Relaxed structures: TiMoS4

In TiMoS4, every Ti atom was replaced by Zr, Sn or Hf. Each began in the structure of TiMoS4, and the atoms and the lattice relaxed within its symmetry.

TiMoS4 (Cm), relaxed in r2SCAN+D3(BJ) (VASP):
{"group": "Cm", "cell": {"a": 12.088, "b": 3.222, "c": 5.684, "beta": 99.52}, "sites": [["Mo", "2a", 0.4993, 0, 0.4977], ["S", "2a", 0.1265, 0, 0.7076], ["S", "2a", 0.128, 0.5, 0.2133], ["S", "2a", 0.3718, 0, 0.1225], ["S", "2a", 0.3726, 0.5, 0.6182], ["Ti", "2a", 0.4997, 0.5, 0.0067]]}

TiMoS4 (Cm), relaxed in LDA (VASP):
{"group": "Cm", "cell": {"a": 11.587, "b": 3.175, "c": 5.583, "beta": 99.82}, "sites": [["Mo", "2a", 0.0009, 0.5, 0.5002], ["S", "2a", 0.1327, 0.5, 0.8801], ["S", "2a", 0.1334, 0, 0.3836], ["S", "2a", 0.3668, 0, 0.7846], ["S", "2a", 0.3677, 0.5, 0.2885], ["Ti", "2a", 0.0004, 0, 0.997]]}

TiMoS4 (Cm), relaxed in optB88-vdW (CP2K):
{"group": "Cm", "cell": {"a": 12.198, "b": 3.253, "c": 5.73, "beta": 99.54}, "sites": [["Mo", "2a", 0.0007, 0.5, 0.5011], ["S", "2a", 0.1281, 0.5, 0.8783], ["S", "2a", 0.1283, 0, 0.3816], ["S", "2a", 0.3719, 0, 0.7871], ["S", "2a", 0.3726, 0.5, 0.291], ["Ti", "2a", 0.0003, 0, 0.9949]]}

ZrMoS4 (Cm), relaxed in r2SCAN+D3(BJ) (VASP):
{"group": "Cm", "cell": {"a": 12.197, "b": 3.336, "c": 5.906, "beta": 100.1}, "sites": [["Mo", "2a", 0.0008, 0.5, 0.5028], ["S", "2a", 0.1265, 0, 0.3969], ["S", "2a", 0.1322, 0.5, 0.8667], ["S", "2a", 0.3685, 0, 0.7696], ["S", "2a", 0.3737, 0.5, 0.3054], ["Zr", "2a", 0.0002, 0, 0.9926]]}

ZrMoS4 (Cm), relaxed in optB88-vdW (CP2K):
{"group": "Cm", "cell": {"a": 12.274, "b": 3.368, "c": 5.938, "beta": 100.15}, "sites": [["Mo", "2a", 0.499, 0, 0.4978], ["S", "2a", 0.1276, 0, 0.6963], ["S", "2a", 0.1324, 0.5, 0.2301], ["S", "2a", 0.3669, 0, 0.1315], ["S", "2a", 0.3722, 0.5, 0.6032], ["Zr", "2a", 0.4999, 0.5, 0.007]]}

SnMoS4 (Cm), relaxed in r2SCAN+D3(BJ) (VASP):
{"group": "Cm", "cell": {"a": 11.905, "b": 3.372, "c": 6.184, "beta": 99.07}, "sites": [["Mo", "2a", 0.0071, 0.5, 0.5058], ["S", "2a", 0.1301, 0.5, 0.8527], ["S", "2a", 0.1315, 0, 0.4023], ["S", "2a", 0.3663, 0, 0.7538], ["S", "2a", 0.3749, 0.5, 0.3224], ["Sn", "2a", 0.4922, 0.5, 0.997]]}

SnMoS4 (Cm), relaxed in optB88-vdW (CP2K):
{"group": "Cm", "cell": {"a": 11.752, "b": 3.445, "c": 6.451, "beta": 99.47}, "sites": [["Mo", "2a", 0.4893, 0, 0.4866], ["S", "2a", 0.1262, 0, 0.6667], ["S", "2a", 0.1388, 0.5, 0.2608], ["S", "2a", 0.3647, 0.5, 0.5894], ["S", "2a", 0.3655, 0, 0.1579], ["Sn", "2a", 0.0135, 0, 0.0045]]}

HfMoS4 (Cm), relaxed in PBE+D3(BJ) (GPAW):
{"group": "Cm", "cell": {"a": 11.869, "b": 3.303, "c": 5.835, "beta": 100.26}, "sites": [["Hf", "2a", 0.5, 0.5, 0.9962], ["Mo", "2a", 0.0012, 0.5, 0.5], ["S", "2a", 0.1317, 0, 0.3966], ["S", "2a", 0.1355, 0.5, 0.8704], ["S", "2a", 0.3648, 0, 0.7697], ["S", "2a", 0.3688, 0.5, 0.3011]]}

HfMoS4 (Cm), relaxed in LDA (VASP):
{"group": "Cm", "cell": {"a": 11.709, "b": 3.267, "c": 5.772, "beta": 100.43}, "sites": [["Hf", "2a", 0.4999, 0.5, 0.9963], ["Mo", "2a", 0.0013, 0.5, 0.5005], ["S", "2a", 0.1327, 0, 0.3969], ["S", "2a", 0.1361, 0.5, 0.8718], ["S", "2a", 0.3639, 0, 0.7689], ["S", "2a", 0.3681, 0.5, 0.2995]]}

HfMoS4 (Cm), relaxed in optB88-vdW (CP2K):
{"group": "Cm", "cell": {"a": 12.29, "b": 3.344, "c": 5.899, "beta": 99.82}, "sites": [["Hf", "2a", 0.5, 0.5, 0.0046], ["Mo", "2a", 0.4991, 0, 0.5004], ["S", "2a", 0.1275, 0, 0.6987], ["S", "2a", 0.1307, 0.5, 0.2246], ["S", "2a", 0.3688, 0, 0.1298], ["S", "2a", 0.3719, 0.5, 0.6079]]}

ZrMoS4 (Cm), held on the lattice of TiMoS4, relaxed in r2SCAN+D3(BJ) (VASP):
{"group": "Cm", "cell": {"a": 12.082, "b": 3.222, "c": 5.686, "beta": 99.54}, "sites": [["Mo", "2a", 0.0008, 0.5, 0.5076], ["S", "2a", 0.1293, 0, 0.3939], ["S", "2a", 0.1377, 0.5, 0.8707], ["S", "2a", 0.3627, 0, 0.7714], ["S", "2a", 0.3712, 0.5, 0.3028], ["Zr", "2a", 0.0003, 0, 0.9876]]}

ZrMoS4 (Cm), held on the lattice of TiMoS4, relaxed in PBE+D3(BJ) (GPAW):
{"group": "Cm", "cell": {"a": 11.681, "b": 3.203, "c": 5.634, "beta": 99.81}, "sites": [["Mo", "2a", 0.0012, 0.5, 0.5049], ["S", "2a", 0.1353, 0, 0.3964], ["S", "2a", 0.1422, 0.5, 0.873], ["S", "2a", 0.3576, 0, 0.7682], ["S", "2a", 0.3654, 0.5, 0.3002], ["Zr", "2a", 0.0002, 0, 0.9913]]}

ZrMoS4 (Cm), held on the lattice of TiMoS4, relaxed in optB88-vdW (CP2K):
{"group": "Cm", "cell": {"a": 12.195, "b": 3.253, "c": 5.731, "beta": 99.56}, "sites": [["Mo", "2a", 0.4992, 0, 0.4962], ["S", "2a", 0.1302, 0, 0.6982], ["S", "2a", 0.1369, 0.5, 0.2282], ["S", "2a", 0.3627, 0, 0.1289], ["S", "2a", 0.3694, 0.5, 0.6055], ["Zr", "2a", 0.4997, 0.5, 0.009]]}
